Relaxed structures: Ba6NaCd2In3

Biaxial strain was applied to Ba6NaCd2In3 in the (010) plane. Positive strain is tensile. The atoms and the rest of the lattice relaxed, so that the only stress is the imposed one.

Ba6NaCd2In3 (Immm), relaxed in r2SCAN (our DFT code):
{"group": "Immm", "cell": {"a": 6.042, "b": 8.609, "c": 18.162}, "sites": [["Ba", "4h", 0, 0.2344, 0.5], ["Ba", "8l", 0, 0.2573, 0.1724], ["Cd", "4i", 0, 0, 0.3336], ["In", "2d", 0, 0.5, 0], ["In", "4j", 0, 0.5, 0.3414], ["Na", "2a", 0, 0, 0]]}

Ba6NaCd2In3 (Immm), relaxed in N12 (VASP):
{"group": "Immm", "cell": {"a": 5.999, "b": 8.513, "c": 18.021}, "sites": [["Ba", "4h", 0, 0.2364, 0.5], ["Ba", "8l", 0, 0.2566, 0.1715], ["Cd", "4i", 0, 0, 0.3334], ["In", "2d", 0, 0.5, 0], ["In", "4j", 0, 0.5, 0.3383], ["Na", "2a", 0, 0, 0]]}

Ba6NaCd2In3 (Immm), relaxed in r2SCAN+SOC (our DFT code):
{"group": "Immm", "cell": {"a": 6.038, "b": 8.61, "c": 18.145}, "sites": [["Ba", "4h", 0, 0.2345, 0.5], ["Ba", "8l", 0, 0.2573, 0.1724], ["Cd", "4i", 0, 0, 0.3336], ["In", "2d", 0, 0.5, 0], ["In", "4j", 0, 0.5, 0.3415], ["Na", "2a", 0, 0, 0]]}

Ba6NaCd2In3 (Immm), relaxed in HSE06 (our DFT code):
{"group": "Immm", "cell": {"a": 6.073, "b": 8.649, "c": 18.25}, "sites": [["Ba", "4h", 0, 0.2363, 0.5], ["Ba", "8l", 0, 0.2564, 0.1717], ["Cd", "4i", 0, 0, 0.3336], ["In", "2d", 0, 0.5, 0], ["In", "4j", 0, 0.5, 0.3397], ["Na", "2a", 0, 0, 0]]}

Ba6NaCd2In3 (Immm), relaxed in HISS+SOC (our DFT code):
{"group": "Immm", "cell": {"a": 6.075, "b": 8.647, "c": 18.245}, "sites": [["Ba", "4h", 0, 0.236, 0.5], ["Ba", "8l", 0, 0.2565, 0.1718], ["Cd", "4i", 0, 0, 0.3336], ["In", "2d", 0, 0.5, 0], ["In", "4j", 0, 0.5, 0.34], ["Na", "2a", 0, 0, 0]]}

Ba6NaCd2In3 (Immm), -1% biaxial strain in the (010) plane, relaxed in r2SCAN (our DFT code):
{"group": "Immm", "cell": {"a": 5.982, "b": 8.69, "c": 17.98}, "sites": [["Ba", "4h", 0, 0.2338, 0.5], ["Ba", "8l", 0, 0.2577, 0.1722], ["Cd", "4i", 0, 0, 0.3333], ["In", "2d", 0, 0.5, 0], ["In", "4j", 0, 0.5, 0.3416], ["Na", "2a", 0, 0, 0]]}

Ba6NaCd2In3 (Immm), -1% biaxial strain in the (010) plane, relaxed in PBEsol (our DFT code):
{"group": "Immm", "cell": {"a": 5.864, "b": 8.5, "c": 17.613}, "sites": [["Ba", "4h", 0, 0.2332, 0.5], ["Ba", "8l", 0, 0.258, 0.1721], ["Cd", "4i", 0, 0, 0.3326], ["In", "2d", 0, 0.5, 0], ["In", "4j", 0, 0.5, 0.3401], ["Na", "2a", 0, 0, 0]]}

Ba6NaCd2In3 (Immm), -1% biaxial strain in the (010) plane, relaxed in HSE06 (our DFT code):
{"group": "Immm", "cell": {"a": 6.013, "b": 8.73, "c": 18.071}, "sites": [["Ba", "4h", 0, 0.2356, 0.5], ["Ba", "8l", 0, 0.2568, 0.1715], ["Cd", "4i", 0, 0, 0.3333], ["In", "2d", 0, 0.5, 0], ["In", "4j", 0, 0.5, 0.34], ["Na", "2a", 0, 0, 0]]}

Ba6NaCd2In3 (Immm), -1% biaxial strain in the (010) plane, relaxed in HISS+SOC (our DFT code):
{"group": "Immm", "cell": {"a": 6.014, "b": 8.733, "c": 18.065}, "sites": [["Ba", "4h", 0, 0.2354, 0.5], ["Ba", "8l", 0, 0.2569, 0.1716], ["Cd", "4i", 0, 0, 0.3334], ["In", "2d", 0, 0.5, 0], ["In", "4j", 0, 0.5, 0.3402], ["Na", "2a", 0, 0, 0]]}

Ba6NaCd2In3 (Immm), +1% biaxial strain in the (010) plane, relaxed in r2SCAN (our DFT code):
{"group": "Immm", "cell": {"a": 6.103, "b": 8.529, "c": 18.343}, "sites": [["Ba", "4h", 0, 0.235, 0.5], ["Ba", "8l", 0, 0.257, 0.1726], ["Cd", "4i", 0, 0, 0.3338], ["In", "2d", 0, 0.5, 0], ["In", "4j", 0, 0.5, 0.3411], ["Na", "2a", 0, 0, 0]]}

Ba6NaCd2In3 (Immm), +1% biaxial strain in the (010) plane, relaxed in PBEsol (our DFT code):
{"group": "Immm", "cell": {"a": 5.983, "b": 8.334, "c": 17.969}, "sites": [["Ba", "4h", 0, 0.2346, 0.5], ["Ba", "8l", 0, 0.2573, 0.1725], ["Cd", "4i", 0, 0, 0.3335], ["In", "2d", 0, 0.5, 0], ["In", "4j", 0, 0.5, 0.3398], ["Na", "2a", 0, 0, 0]]}

Ba6NaCd2In3 (Immm), +1% biaxial strain in the (010) plane, relaxed in HSE06 (our DFT code):
{"group": "Immm", "cell": {"a": 6.135, "b": 8.563, "c": 18.436}, "sites": [["Ba", "4h", 0, 0.237, 0.5], ["Ba", "8l", 0, 0.256, 0.1718], ["Cd", "4i", 0, 0, 0.3337], ["In", "2d", 0, 0.5, 0], ["In", "4j", 0, 0.5, 0.3394], ["Na", "2a", 0, 0, 0]]}

Ba6NaCd2In3 (Immm), +1% biaxial strain in the (010) plane, relaxed in HISS+SOC (our DFT code):
{"group": "Immm", "cell": {"a": 6.136, "b": 8.557, "c": 18.43}, "sites": [["Ba", "4h", 0, 0.2367, 0.5], ["Ba", "8l", 0, 0.2561, 0.1719], ["Cd", "4i", 0, 0, 0.3337], ["In", "2d", 0, 0.5, 0], ["In", "4j", 0, 0.5, 0.3396], ["Na", "2a", 0, 0, 0]]}

Ba6NaCd2In3 (Immm), +2% biaxial strain in the (010) plane, relaxed in r2SCAN (our DFT code):
{"group": "Immm", "cell": {"a": 6.163, "b": 8.449, "c": 18.525}, "sites": [["Ba", "4h", 0, 0.2357, 0.5], ["Ba", "8l", 0, 0.2567, 0.1727], ["Cd", "4i", 0, 0, 0.3339], ["In", "2d", 0, 0.5, 0], ["In", "4j", 0, 0.5, 0.3408], ["Na", "2a", 0, 0, 0]]}

Ba6NaCd2In3 (Immm), +2% biaxial strain in the (010) plane, relaxed in PBEsol (our DFT code):
{"group": "Immm", "cell": {"a": 6.042, "b": 8.257, "c": 18.147}, "sites": [["Ba", "4h", 0, 0.2352, 0.5], ["Ba", "8l", 0, 0.257, 0.1727], ["Cd", "4i", 0, 0, 0.3337], ["In", "2d", 0, 0.5, 0], ["In", "4j", 0, 0.5, 0.3396], ["Na", "2a", 0, 0, 0]]}

Ba6NaCd2In3 (Immm), +2% biaxial strain in the (010) plane, relaxed in N12 (VASP):
{"group": "Immm", "cell": {"a": 6.119, "b": 8.354, "c": 18.382}, "sites": [["Ba", "4h", 0, 0.2378, 0.5], ["Ba", "8l", 0, 0.2559, 0.1719], ["Cd", "4i", 0, 0, 0.3339], ["In", "2d", 0, 0.5, 0], ["In", "4j", 0, 0.5, 0.3379], ["Na", "2a", 0, 0, 0]]}

Ba6NaCd2In3 (Immm), +2% biaxial strain in the (010) plane, relaxed in r2SCAN+SOC (our DFT code):
{"group": "Immm", "cell": {"a": 6.158, "b": 8.448, "c": 18.508}, "sites": [["Ba", "4h", 0, 0.2356, 0.5], ["Ba", "8l", 0, 0.2567, 0.1727], ["Cd", "4i", 0, 0, 0.3338], ["In", "2d", 0, 0.5, 0], ["In", "4j", 0, 0.5, 0.3408], ["Na", "2a", 0, 0, 0]]}

Ba6NaCd2In3 (Immm), +2% biaxial strain in the (010) plane, relaxed in HSE06 (our DFT code):
{"group": "Immm", "cell": {"a": 6.195, "b": 8.477, "c": 18.618}, "sites": [["Ba", "4h", 0, 0.2378, 0.5], ["Ba", "8l", 0, 0.2557, 0.1719], ["Cd", "4i", 0, 0, 0.3337], ["In", "2d", 0, 0.5, 0], ["In", "4j", 0, 0.5, 0.339], ["Na", "2a", 0, 0, 0]]}

Ba6NaCd2In3 (Immm), +2% biaxial strain in the (010) plane, relaxed in HISS+SOC (our DFT code):
{"group": "Immm", "cell": {"a": 6.197, "b": 8.467, "c": 18.613}, "sites": [["Ba", "4h", 0, 0.2374, 0.5], ["Ba", "8l", 0, 0.2558, 0.172], ["Cd", "4i", 0, 0, 0.3336], ["In", "2d", 0, 0.5, 0], ["In", "4j", 0, 0.5, 0.3392], ["Na", "2a", 0, 0, 0]]}

Ba6NaCd2In3 (Immm), +2% biaxial strain in the (010) plane, other dimensions held, relaxed in r2SCAN (our DFT code):
{"group": "Immm", "cell": {"a": 6.163, "b": 8.609, "c": 18.525}, "sites": [["Ba", "4h", 0, 0.2347, 0.5], ["Ba", "8l", 0, 0.2571, 0.1727], ["Cd", "4i", 0, 0, 0.3337], ["In", "2d", 0, 0.5, 0], ["In", "4j", 0, 0.5, 0.341], ["Na", "2a", 0, 0, 0]]}

Ba6NaCd2In3 (Immm), +2% biaxial strain in the (010) plane, other dimensions held, relaxed in PBEsol (our DFT code):
{"group": "Immm", "cell": {"a": 6.042, "b": 8.414, "c": 18.147}, "sites": [["Ba", "4h", 0, 0.2342, 0.5], ["Ba", "8l", 0, 0.2575, 0.1727], ["Cd", "4i", 0, 0, 0.3335], ["In", "2d", 0, 0.5, 0], ["In", "4j", 0, 0.5, 0.3397], ["Na", "2a", 0, 0, 0]]}

Ba6NaCd2In3 (Immm), +2% biaxial strain in the (010) plane, other dimensions held, relaxed in HSE06 (our DFT code):
{"group": "Immm", "cell": {"a": 6.195, "b": 8.647, "c": 18.618}, "sites": [["Ba", "4h", 0, 0.2367, 0.5], ["Ba", "8l", 0, 0.2561, 0.172], ["Cd", "4i", 0, 0, 0.3336], ["In", "2d", 0, 0.5, 0], ["In", "4j", 0, 0.5, 0.3394], ["Na", "2a", 0, 0, 0]]}

Ba6NaCd2In3 (Immm), +2% biaxial strain in the (010) plane, other dimensions held, relaxed in HISS+SOC (our DFT code):
{"group": "Immm", "cell": {"a": 6.197, "b": 8.646, "c": 18.613}, "sites": [["Ba", "4h", 0, 0.2364, 0.5], ["Ba", "8l", 0, 0.2563, 0.1721], ["Cd", "4i", 0, 0, 0.3336], ["In", "2d", 0, 0.5, 0], ["In", "4j", 0, 0.5, 0.3396], ["Na", "2a", 0, 0, 0]]}
